Relaxed structures: LuCoSi

In LuCoSi, every Lu atom was replaced by Sc, Nd or Dy. Each began in the structure of LuCoSi, and the atoms and the lattice relaxed within its symmetry.

LuCoSi (P4/nmm), relaxed in optB88-vdW+U (VASP):
{"group": "P4/nmm", "origin": 2, "cell": {"a": 3.893, "c": 6.464}, "sites": [["Co", "2a", 0.25, 0.75, 0], ["Lu", "2c", 0.25, 0.25, 0.6769], ["Si", "2c", 0.25, 0.25, 0.2016]]}

LuCoSi (P4/nmm), relaxed in MS0 (VASP):
{"group": "P4/nmm", "origin": 2, "cell": {"a": 3.83, "c": 6.541}, "sites": [["Co", "2a", 0.25, 0.75, 0], ["Lu", "2c", 0.25, 0.25, 0.6807], ["Si", "2c", 0.25, 0.25, 0.1996]]}

ScCoSi (P4/nmm), relaxed in optB88-vdW+U (VASP):
{"group": "P4/nmm", "origin": 2, "cell": {"a": 3.801, "c": 6.289}, "sites": [["Co", "2a", 0.25, 0.75, 0], ["Sc", "2c", 0.25, 0.25, 0.6793], ["Si", "2c", 0.25, 0.25, 0.2131]]}

ScCoSi (P4/nmm), relaxed in r2SCAN (our DFT code):
{"group": "P4/nmm", "origin": 2, "cell": {"a": 3.778, "c": 6.33}, "sites": [["Co", "2a", 0.25, 0.75, 0], ["Sc", "2c", 0.25, 0.25, 0.6823], ["Si", "2c", 0.25, 0.25, 0.2083]]}

ScCoSi (P4/nmm), relaxed in MS0 (VASP):
{"group": "P4/nmm", "origin": 2, "cell": {"a": 3.779, "c": 6.341}, "sites": [["Co", "2a", 0.25, 0.75, 0], ["Sc", "2c", 0.25, 0.25, 0.6817], ["Si", "2c", 0.25, 0.25, 0.2083]]}

ScCoSi (P4/nmm), relaxed in HSE06 (our DFT code):
{"group": "P4/nmm", "origin": 2, "cell": {"a": 3.777, "c": 6.309}, "sites": [["Co", "2a", 0.25, 0.75, 0], ["Sc", "2c", 0.25, 0.25, 0.6861], ["Si", "2c", 0.25, 0.25, 0.2064]]}

ScCoSi (P4/nmm), relaxed in HISS (our DFT code):
{"group": "P4/nmm", "origin": 2, "cell": {"a": 3.777, "c": 6.258}, "sites": [["Co", "2a", 0.25, 0.75, 0], ["Sc", "2c", 0.25, 0.25, 0.688], ["Si", "2c", 0.25, 0.25, 0.205]]}

DyCoSi (P4/nmm), spin-polarized, relaxed in r2SCAN (our DFT code):
{"group": "P4/nmm", "origin": 2, "cell": {"a": 3.922, "c": 6.728}, "sites": [["Co", "2a", 0.25, 0.75, 0], ["Dy", "2c", 0.25, 0.25, 0.6784], ["Si", "2c", 0.25, 0.25, 0.1826]]}

DyCoSi (P4/nmm), spin-polarized, relaxed in MS0 (VASP):
{"group": "P4/nmm", "origin": 2, "cell": {"a": 3.889, "c": 6.801}, "sites": [["Co", "2a", 0.25, 0.75, 0], ["Dy", "2c", 0.25, 0.25, 0.6825], ["Si", "2c", 0.25, 0.25, 0.1849]]}

DyCoSi (P4/nmm), spin-polarized, relaxed in HSE06 (our DFT code):
{"group": "P4/nmm", "origin": 2, "cell": {"a": 3.882, "c": 6.849}, "sites": [["Co", "2a", 0.25, 0.75, 0], ["Dy", "2c", 0.25, 0.25, 0.6856], ["Si", "2c", 0.25, 0.25, 0.1818]]}

ScCoSi (P4/nmm), held on the lattice of LuCoSi, relaxed in PBEsol (our DFT code):
{"group": "P4/nmm", "origin": 2, "cell": {"a": 3.83, "c": 6.479}, "sites": [["Co", "2a", 0.25, 0.75, 0], ["Sc", "2c", 0.25, 0.25, 0.6863], ["Si", "2c", 0.25, 0.25, 0.2037]]}

ScCoSi (P4/nmm), held on the lattice of LuCoSi, relaxed in optB88-vdW+U (VASP):
{"group": "P4/nmm", "origin": 2, "cell": {"a": 3.892, "c": 6.468}, "sites": [["Co", "2a", 0.25, 0.75, 0], ["Sc", "2c", 0.25, 0.25, 0.6884], ["Si", "2c", 0.25, 0.25, 0.208]]}

ScCoSi (P4/nmm), held on the lattice of LuCoSi, relaxed in r2SCAN (our DFT code):
{"group": "P4/nmm", "origin": 2, "cell": {"a": 3.846, "c": 6.573}, "sites": [["Co", "2a", 0.25, 0.75, 0], ["Sc", "2c", 0.25, 0.25, 0.6917], ["Si", "2c", 0.25, 0.25, 0.2014]]}

ScCoSi (P4/nmm), held on the lattice of LuCoSi, relaxed in MS0 (VASP):
{"group": "P4/nmm", "origin": 2, "cell": {"a": 3.829, "c": 6.535}, "sites": [["Co", "2a", 0.25, 0.75, 0], ["Sc", "2c", 0.25, 0.25, 0.6876], ["Si", "2c", 0.25, 0.25, 0.2033]]}

ScCoSi (P4/nmm), held on the lattice of LuCoSi, relaxed in HSE06 (our DFT code):
{"group": "P4/nmm", "origin": 2, "cell": {"a": 3.847, "c": 6.652}, "sites": [["Co", "2a", 0.25, 0.75, 0], ["Sc", "2c", 0.25, 0.25, 0.6971], ["Si", "2c", 0.25, 0.25, 0.1966]]}

ScCoSi (P4/nmm), held on the lattice of LuCoSi, relaxed in HISS (our DFT code):
{"group": "P4/nmm", "origin": 2, "cell": {"a": 3.851, "c": 6.584}, "sites": [["Co", "2a", 0.25, 0.75, 0], ["Sc", "2c", 0.25, 0.25, 0.6988], ["Si", "2c", 0.25, 0.25, 0.1959]]}
